Orthorhombic Rh2Co4Ni from first principles

The starting structure is that of Co (Fm-3m), with 1/7 of the Co replaced by Ni and 2/7 of the Co replaced by Rh in one ordered arrangement.

We optimised the atoms and lattice with plane-wave PBE, keeping the symmetry.

Computing times, on virtual CPUs of a shared Intel Xeon (Granite Rapids) server
Method | k-points | One run
PBE | 14×14×14 | 2.5 min on 16 CPUs
One run is the wall time to compute the 7-atom cell from scratch, at fixed geometry with those k-points, plus any analysis of its bands, orbitals and charges, which differs between methods.

The density of states is a broadened average over interpolated bands, and can be 20% or more from the value at the Fermi level itself. Bulk Rh2Co4Ni was computed with parallel spins. At its relaxed geometry under PBE, the lower of two antiparallel starts ends within 15 meV per magnetic atom, so the true order is left open.

{"space_group": "Imm2 (No. 44)", "abc_angstrom": [2.594, 3.59, 18.009], "angles": [90, 90, 90], "sites": [["Co", "2a", 0, 0, 0.0046], ["Co", "2a", 0, 0, 0.5715], ["Co", "2a", 0, 0, 0.1398], ["Co", "2a", 0, 0, 0.7056], ["Ni", "2a", 0, 0, 0.4357], ["Rh", "2a", 0, 0, 0.2813], ["Rh", "2a", 0, 0, 0.8615]]}

Property | PBE
Formation energy (eV/atom) | 0.051
Spin moment per atom (μB) | 1.15
Volume per atom (Å³) | 11.98
Density of states at E_F (states/eV per atom) | 1.33

It has no band gap in PBE, and the states at the Fermi level are mainly Co d and Rh d. The machine-learned potential SevenNet-l3i5 has no result, as it relaxes the parent to another structure.

In PBE it is unstable against its elements.